Relaxed structures: NbMoCr2N2

Films of NbMoCr2N2 with (110) faces were cut to different thicknesses. Each has the bulk's composition, and bare surfaces. The in-plane lattice was held at the bulk's, and all atoms relaxed.

The (110) surface of NbMoCr2N2 (P4mm), 4.2 Å film, relaxed in PBE (Quantum ESPRESSO) (doubtful):
12
Lattice="7.3087 0 0 0 4.2412 0 0 0 15.1208" pbc="T T F"
N 1.08 0 6.397
N 6.236 2.121 6.37
Nb 6.129 0 6.588
Mo 1.203 2.121 6.639
Cr 4.246 2.121 6.617
Cr 3.032 0 6.656
Mo 1.203 0 8.482
Cr 4.246 0 8.504
Cr 3.032 2.121 8.465
Nb 6.129 2.121 8.533
N 1.08 2.121 8.724
N 6.236 0 8.75

The (110) surface of NbMoCr2N2 (P4mm), 6.4 Å film, relaxed in PBE (Quantum ESPRESSO) (doubtful):
18
Lattice="7.3087 0 0 0 4.2412 0 0 0 17.2416" pbc="T T F"
N 1.151 0 6.287
N 6.168 2.121 6.292
Nb 6.257 0 6.56
Mo 1.1 2.121 6.613
Cr 4.264 2.121 6.636
Cr 3.017 0 6.662
Mo 1.275 0 8.621
Cr 4.262 0 8.621
N 6.346 0 8.621
N 0.987 2.121 8.621
Cr 2.986 2.121 8.621
Nb 6.008 2.121 8.621
Cr 3.017 0 10.58
Mo 1.1 2.121 10.629
Cr 4.264 2.121 10.606
Nb 6.257 0 10.682
N 6.168 2.121 10.95
N 1.151 0 10.954

The (110) surface of NbMoCr2N2 (P4mm), 8.5 Å film, relaxed in PBE (Quantum ESPRESSO) (doubtful):
24
Lattice="7.3087 0 0 0 4.2412 0 0 0 19.3624" pbc="T T F"
N 6.162 2.121 6.238
N 1.136 0 6.267
Nb 6.27 0 6.534
Mo 1.074 2.121 6.643
Cr 3.014 0 6.688
Cr 4.276 2.121 6.662
Mo 1.274 0 8.515
Cr 4.264 0 8.625
N 6.313 0 8.601
Cr 2.999 2.121 8.623
Nb 6.042 2.121 8.554
N 1.028 2.121 8.655
N 1.028 0 10.707
Cr 2.999 0 10.739
Cr 4.264 2.121 10.737
Nb 6.042 0 10.809
Mo 1.274 2.121 10.848
N 6.313 2.121 10.761
Mo 1.074 0 12.719
Cr 4.276 0 12.701
Cr 3.014 2.121 12.674
Nb 6.27 2.121 12.829
N 6.162 0 13.124
N 1.136 2.121 13.095
